Computed properties of In2Al2NSb3 (Pmm2)

This crystal was derived from In2Al2PSb3 (Pmm2; itself made from In4PAs3 by substitution) by replacing P by N.

How was it computed?
Structure relaxed by PBE in the program VASP.

Computing times, on virtual CPUs of a shared server
Method | k-points | One run
PBE (VASP) | 9×5×6 | 2.7 min on 2 CPUs
One run is the wall time to compute the 8-atom cell from scratch, at fixed geometry with those k-points, plus any analysis of its bands, orbitals and charges, which differs between methods.

The density of states is a broadened average over interpolated bands, and can be 20% or more from the value at the Fermi level itself.

What does the calculation predict?
Property | PBE
Formation energy (eV/atom) | 0.017
Volume per atom (Å³) | 26.50
Density of states at E_F (states/eV per atom) | 0.22

It has no band gap in PBE. The machine-learned potential SevenNet-l3i5 has no result, as it relaxes the crystal to another structure.

Where are the atoms?
The crystal is orthorhombic (Pmm2). Its primitive cell in POSCAR format:
In2Al2NSb3
1.0
4.0302 0 0
0 8.7455 0
0 0 6.0155
Al N In Sb
2 1 2 3
Direct
0.5 0 0.4554
0.5 0.5 0.6029
0 0.5 0.729
0 0.2958 0.9537
0 0.7042 0.9537
0.5 0.2792 0.2829
0 0 0.7395
0.5 0.7208 0.2829